Relaxed structures: In2GaN3

Shear strain was applied to In2GaN3 between [1-100] and [0001]. The strain is the decrease of the right angle between them, in hundredths of a radian. Only the atoms relaxed in the strained cells.

In2GaN3 (P3m1), +1.5% shear strain between [1-100] and [0001], relaxed in LDA (VASP):
{"group": "Cm", "cell": {"a": 5.862, "b": 3.384, "c": 16.629, "beta": 90.86}, "sites": [["Ga", "2a", 0.4988, 0.5, 0.5062], ["Ga", "2a", 0.4999, 0.5, 0.8311], ["In", "2a", 0.0014, 0, 0.1674], ["In", "2a", 0.3334, 0, 0.3427], ["In", "2a", 0.3348, 0, 0.6676], ["In", "2a", 0.336, 0, 0.9923], ["N", "2a", 0.001, 0, 0.946], ["N", "2a", 0.3313, 0, 0.4724], ["N", "2a", 0.3324, 0, 0.7973], ["N", "2a", 0.3329, 0, 0.1204], ["N", "2a", 0.4983, 0.5, 0.2955], ["N", "2a", 0.4998, 0.5, 0.6211]]}

In2GaN3 (P3m1), +3% shear strain between [1-100] and [0001], relaxed in LDA (VASP):
{"group": "Cm", "cell": {"a": 5.863, "b": 3.384, "c": 16.63, "beta": 91.72}, "sites": [["Ga", "2a", 0, 0, 0.8311], ["Ga", "2a", 0.4972, 0.5, 0.5062], ["In", "2a", 0.0029, 0, 0.1674], ["In", "2a", 0.3331, 0, 0.3427], ["In", "2a", 0.3362, 0, 0.6676], ["In", "2a", 0.3392, 0, 0.9924], ["N", "2a", 0.0024, 0, 0.946], ["N", "2a", 0.3289, 0, 0.4724], ["N", "2a", 0.3317, 0, 0.7972], ["N", "2a", 0.3327, 0, 0.1204], ["N", "2a", 0.4962, 0.5, 0.2955], ["N", "2a", 0.4995, 0.5, 0.6211]]}

In2GaN3 (P3m1), +4.5% shear strain between [1-100] and [0001], relaxed in LDA (VASP):
{"group": "Cm", "cell": {"a": 5.863, "b": 3.384, "c": 16.632, "beta": 92.58}, "sites": [["Ga", "2a", 0.0001, 0, 0.8311], ["Ga", "2a", 0.4958, 0.5, 0.5062], ["In", "2a", 0.0044, 0, 0.1675], ["In", "2a", 0.3329, 0, 0.3427], ["In", "2a", 0.3376, 0, 0.6676], ["In", "2a", 0.3421, 0, 0.9924], ["N", "2a", 0.0036, 0, 0.946], ["N", "2a", 0.3267, 0, 0.4724], ["N", "2a", 0.3309, 0, 0.7972], ["N", "2a", 0.3325, 0, 0.1203], ["N", "2a", 0.4942, 0.5, 0.2954], ["N", "2a", 0.4992, 0.5, 0.6211]]}
